ZrTi3Fe2Al6 (R3m)

ZrTi3Fe2Al6 was derived from Zr2FeAl3 (R-3m) by replacing 75% of the Zr by Ti in an ordered pattern.

How was it computed?
The geometry is from PBEsol (420 eV cutoff) under symmetry constraints. Values from the machine-learned potential PET-OMat-S follow a separate relaxation.

Computing times, on virtual CPUs of a shared AMD EPYC server
Method | k-points | One run
PBEsol | 7×7×7 | 2.1 min on 1 CPU
PET-OMat-S | n/a | under 1 s on 1 CPU
PBEsol+DMFT (w2dynamics) | 8×8×8 | not given
One run is the wall time to compute the 12-atom cell from scratch, at fixed geometry with those k-points, plus any analysis of its bands, orbitals and charges, which differs between methods. DMFT's k-points and times are for primitive cells, which can have fewer atoms, and one run covers its bands and all the iterations of its loop.

Bulk ZrTi3Fe2Al6 was computed with parallel spins. At its relaxed geometry under PBEsol, the lower of two antiparallel starts ends about 20 meV per magnetic atom higher, and no other order was tried.

Where are the atoms?
The crystal is trigonal (R3m). Its primitive cell in POSCAR format:
ZrTi3Fe2Al6
1.0
-2.5508 4.418 0
5.1015 0 0
-2.5508 1.4727 -8.0265
Al Fe Ti Zr
6 2 3 1
Direct
0.7529 0.7494 0.7458
0.248 0.251 0.2541
0.2506 0.2471 0.7458
0.749 0.752 0.2541
0.2506 0.7494 0.7458
0.749 0.251 0.2541
0.0002 0.9998 0.9994
0.4998 0.5002 0.5005
0.1854 0.8146 0.4437
0.687 0.313 0.9389
0.8135 0.1865 0.5595
0.3138 0.6862 0.0585

What does the calculation predict?
Method | Formation energy (eV/atom) | Spin moment per atom (μB) | Volume per atom (Å³) | Bulk modulus (GPa)
PBEsol | −0.385 | 0.22 | 15.08 | n/a
PET-OMat-S | −0.392 | n/a | 15.54 | 121

It has no band gap in PBEsol, and the states at the Fermi level are mainly Ti d and Fe d. r2SCAN in a DFT program has no result, as its electronic state failed the program's own checks. Dynamical mean-field theory (PBEsol+DMFT in w2dynamics; U = 6.6 eV and J = 0.82 eV on Fe d; U = 3.7 eV and J = 0.57 eV on Ti d) describes the paramagnet at 600 K. Such results depend on U and J. The paramagnet is a Fermi liquid. It has a mass enhancement of 1.5 and unscreened d moments of up to 0.9 μB.

What is known of its stability?
At 0 K, PBEsol finds no imaginary vibration at the zone centre, though PET-OMat-S finds a vibration that is very soft or unstable. Its PBEsol energy of mixing from Zr2FeAl3 and Ti2FeAl3 in the R-3m structure is +6 meV/atom.